Relaxed structures: ZnGeO3

A uniaxial stress strained ZnGeO3 along [11-20]. Positive strain is tensile. The atoms and the rest of the lattice relaxed, so that the only stress is the imposed one.

ZnGeO3 (R3c), -2% uniaxial strain along [11-20], relaxed in r2SCAN (our DFT code):
{"group": "Cc", "cell": {"a": 8.753, "b": 4.916, "c": 5.251, "beta": 123.62}, "sites": [["Ge", "4a", 0.0258, 0.2493, 0.8305], ["O", "4a", 0.0995, 0.0506, 0.6117], ["O", "4a", 0.2814, 0.3684, 0.1124], ["O", "4a", 0.4806, 0.0675, 0.6105], ["Zn", "4a", 0.2506, 0.2473, 0.4986]]}

ZnGeO3 (R3c), -2% uniaxial strain along [11-20], relaxed in PBEsol (our DFT code):
{"group": "Cc", "cell": {"a": 8.775, "b": 4.928, "c": 5.267, "beta": 123.62}, "sites": [["Ge", "4a", 0.0254, 0.2492, 0.8293], ["O", "4a", 0.1013, 0.0507, 0.6129], ["O", "4a", 0.281, 0.3704, 0.1137], ["O", "4a", 0.4802, 0.0697, 0.6116], ["Zn", "4a", 0.2499, 0.2474, 0.4962]]}

ZnGeO3 (R3c), -2% uniaxial strain along [11-20], relaxed in LDA (CP2K):
{"group": "Cc", "cell": {"a": 8.696, "b": 4.884, "c": 5.205, "beta": 123.69}, "sites": [["Ge", "4a", 0.0247, 0.2492, 0.8273], ["O", "4a", 0.1009, 0.0502, 0.6127], ["O", "4a", 0.2811, 0.3696, 0.1136], ["O", "4a", 0.4806, 0.0692, 0.6117], ["Zn", "4a", 0.2506, 0.2473, 0.4984]]}

ZnGeO3 (R3c), -1% uniaxial strain along [11-20], relaxed in r2SCAN (our DFT code):
{"group": "Cc", "cell": {"a": 8.72, "b": 4.966, "c": 5.239, "beta": 123.64}, "sites": [["Ge", "4a", 0.0262, 0.2496, 0.8301], ["O", "4a", 0.0993, 0.0504, 0.6114], ["O", "4a", 0.2813, 0.3684, 0.1116], ["O", "4a", 0.4806, 0.0676, 0.6107], ["Zn", "4a", 0.2505, 0.2486, 0.4999]]}

ZnGeO3 (R3c), -1% uniaxial strain along [11-20], relaxed in PBEsol (our DFT code):
{"group": "Cc", "cell": {"a": 8.741, "b": 4.978, "c": 5.253, "beta": 123.64}, "sites": [["Ge", "4a", 0.0258, 0.2496, 0.8289], ["O", "4a", 0.1012, 0.0504, 0.6126], ["O", "4a", 0.2809, 0.3705, 0.1129], ["O", "4a", 0.4803, 0.0699, 0.6119], ["Zn", "4a", 0.2497, 0.2487, 0.4974]]}

ZnGeO3 (R3c), -1% uniaxial strain along [11-20], relaxed in LDA (CP2K):
{"group": "Cc", "cell": {"a": 8.662, "b": 4.934, "c": 5.193, "beta": 123.71}, "sites": [["Ge", "4a", 0.0252, 0.2496, 0.8269], ["O", "4a", 0.1007, 0.0501, 0.6125], ["O", "4a", 0.281, 0.3698, 0.1129], ["O", "4a", 0.4807, 0.0694, 0.6119], ["Zn", "4a", 0.2504, 0.2487, 0.4995]]}

ZnGeO3 (R3c), +1% uniaxial strain along [11-20], relaxed in r2SCAN (our DFT code):
{"group": "Cc", "cell": {"a": 8.659, "b": 5.066, "c": 5.214, "beta": 123.66}, "sites": [["Ge", "4a", 0.0269, 0.2503, 0.8293], ["O", "4a", 0.0989, 0.0507, 0.6106], ["O", "4a", 0.2811, 0.3682, 0.1105], ["O", "4a", 0.4809, 0.0683, 0.6114], ["Zn", "4a", 0.2502, 0.2513, 0.502]]}

ZnGeO3 (R3c), +1% uniaxial strain along [11-20], relaxed in PBEsol (our DFT code):
{"group": "Cc", "cell": {"a": 8.68, "b": 5.079, "c": 5.228, "beta": 123.64}, "sites": [["Ge", "4a", 0.0265, 0.2504, 0.8281], ["O", "4a", 0.1009, 0.0506, 0.612], ["O", "4a", 0.2808, 0.3705, 0.1118], ["O", "4a", 0.4806, 0.0706, 0.6127], ["Zn", "4a", 0.2492, 0.2513, 0.4991]]}

ZnGeO3 (R3c), +1% uniaxial strain along [11-20], relaxed in LDA (CP2K):
{"group": "Cc", "cell": {"a": 8.602, "b": 5.033, "c": 5.17, "beta": 123.74}, "sites": [["Ge", "4a", 0.0258, 0.2504, 0.8262], ["O", "4a", 0.1004, 0.0505, 0.6119], ["O", "4a", 0.2808, 0.3698, 0.1117], ["O", "4a", 0.4809, 0.0702, 0.6126], ["Zn", "4a", 0.25, 0.2513, 0.5013]]}

ZnGeO3 (R3c), +2% uniaxial strain along [11-20], relaxed in r2SCAN (our DFT code):
{"group": "Cc", "cell": {"a": 8.631, "b": 5.116, "c": 5.203, "beta": 123.66}, "sites": [["Ge", "4a", 0.0271, 0.2507, 0.8288], ["O", "4a", 0.0987, 0.0512, 0.6102], ["O", "4a", 0.2811, 0.3679, 0.1101], ["O", "4a", 0.481, 0.0689, 0.6118], ["Zn", "4a", 0.25, 0.2526, 0.5027]]}

ZnGeO3 (R3c), +2% uniaxial strain along [11-20], relaxed in PBEsol (our DFT code):
{"group": "Cc", "cell": {"a": 8.652, "b": 5.129, "c": 5.215, "beta": 123.64}, "sites": [["Ge", "4a", 0.0267, 0.2507, 0.8276], ["O", "4a", 0.1007, 0.0511, 0.6117], ["O", "4a", 0.2808, 0.3704, 0.1114], ["O", "4a", 0.4807, 0.0711, 0.6132], ["Zn", "4a", 0.249, 0.2525, 0.4998]]}

ZnGeO3 (R3c), +2% uniaxial strain along [11-20], relaxed in LDA (CP2K):
{"group": "Cc", "cell": {"a": 8.574, "b": 5.083, "c": 5.158, "beta": 123.74}, "sites": [["Ge", "4a", 0.0261, 0.2507, 0.8257], ["O", "4a", 0.1003, 0.051, 0.6116], ["O", "4a", 0.2807, 0.3697, 0.1114], ["O", "4a", 0.481, 0.0707, 0.613], ["Zn", "4a", 0.2498, 0.2527, 0.502]]}

ZnGeO3 (R3c), +2% uniaxial strain along [11-20], other dimensions held, relaxed in r2SCAN (our DFT code):
{"group": "Cc", "cell": {"a": 8.688, "b": 5.116, "c": 5.227, "beta": 123.65}, "sites": [["Ge", "4a", 0.0268, 0.2506, 0.8286], ["O", "4a", 0.099, 0.0512, 0.6109], ["O", "4a", 0.2812, 0.368, 0.1109], ["O", "4a", 0.4812, 0.0689, 0.6122], ["Zn", "4a", 0.2497, 0.252, 0.5011]]}

ZnGeO3 (R3c), +2% uniaxial strain along [11-20], other dimensions held, relaxed in PBEsol (our DFT code):
{"group": "Cc", "cell": {"a": 8.71, "b": 5.129, "c": 5.24, "beta": 123.64}, "sites": [["Ge", "4a", 0.0264, 0.2506, 0.8274], ["O", "4a", 0.101, 0.051, 0.6124], ["O", "4a", 0.2809, 0.3704, 0.1123], ["O", "4a", 0.4808, 0.0711, 0.6135], ["Zn", "4a", 0.2487, 0.2519, 0.4981]]}
